Relaxed structures: ZrCl3

Biaxial strain was applied to ZrCl3 in the (11-20) plane. Positive strain is tensile. The atoms and the rest of the lattice relaxed, so that the only stress is the imposed one.

ZrCl3 (P63/mcm), -2% biaxial strain in the (11-20) plane, relaxed in PBE+D3(BJ) (VASP):
{"group": "Cmcm", "cell": {"a": 10.747, "b": 6.395, "c": 5.887}, "sites": [["Cl", "4c", 0, 0.3237, 0.75], ["Cl", "8g", 0.1657, 0.1633, 0.25], ["Zr", "4a", 0, 0, 0]]}

ZrCl3 (P63/mcm), -1% biaxial strain in the (11-20) plane, relaxed in PBE+D3(BJ) (VASP):
{"group": "Cmcm", "cell": {"a": 10.857, "b": 6.362, "c": 5.947}, "sites": [["Cl", "4c", 0, 0.3241, 0.75], ["Cl", "8g", 0.164, 0.1627, 0.25], ["Zr", "4a", 0, 0, 0]]}

ZrCl3 (P63/mcm), +1% biaxial strain in the (11-20) plane, relaxed in PBE+D3(BJ) (VASP):
{"group": "Cmcm", "cell": {"a": 11.076, "b": 6.304, "c": 6.067}, "sites": [["Cl", "4c", 0, 0.3244, 0.25], ["Cl", "8g", 0.1603, 0.1616, 0.75], ["Zr", "4a", 0, 0, 0]]}

ZrCl3 (P63/mcm), +2% biaxial strain in the (11-20) plane, relaxed in PBE+D3(BJ) (VASP):
{"group": "Cmcm", "cell": {"a": 11.186, "b": 6.279, "c": 6.127}, "sites": [["Cl", "4c", 0, 0.3245, 0.25], ["Cl", "8g", 0.1585, 0.1611, 0.75], ["Zr", "4a", 0, 0, 0]]}

ZrCl3 (P63/mcm), +2% biaxial strain in the (11-20) plane, other dimensions held, relaxed in PBE+D3(BJ) (VASP):
{"group": "Cmcm", "cell": {"a": 11.186, "b": 6.331, "c": 6.127}, "sites": [["Cl", "4c", 0, 0.3221, 0.25], ["Cl", "8g", 0.1583, 0.1603, 0.75], ["Zr", "4a", 0, 0, 0]]}
